Computed properties of PbHgTe2 (I4/mcm)

PbHgTe2 was derived from PbCdTe2 (I4/mcm; itself made from InTe by substitution) by replacing Cd by Hg.

Structure relaxed by PBEsol in the program GPAW. Relaxed separately: the machine-learned potential PET-MAD-S 1.6.

Computing times, on virtual CPUs of a shared server
Method | k-points | One run
PBEsol (GPAW) | 5×5×5 | 2.1 min on 2 CPUs
PET-MAD-S 1.6 | n/a | under 1 s on 1 CPU
One run is the wall time to compute the 8-atom cell from scratch, at fixed geometry with those k-points, plus any analysis of its bands, orbitals and charges, which differs between methods.

A machine-learned potential finds that this structure, once disturbed, distorts and gains at least 29 meV per atom.

The crystal is tetragonal (I4/mcm). Its primitive cell in extended XYZ format, in Å:
8
Lattice="-3.9637 3.9637 3.67 3.9637 -3.9637 3.67 3.9637 3.9637 -3.67" pbc="T T T"
Hg 3.964 0 1.835
Hg 0 3.964 1.835
Te 1.56 5.523 0
Te 2.404 1.56 0
Te 1.56 2.404 3.67
Te 2.404 -1.56 3.67
Pb 0 0 5.505
Pb 0 0 1.835

Hg has 4 Te at 2.87 Å.

Formation energy (eV/atom): PBEsol gives −0.167, PET-MAD-S 1.6 gives −0.222
Volume per atom (Å³): PBEsol gives 28.83, PET-MAD-S 1.6 gives 30.47

It has no band gap in PBEsol.

At 0 K, PET-MAD-S 1.6 finds it unstable, with imaginary vibration at the zone centre (down to 60i cm⁻¹).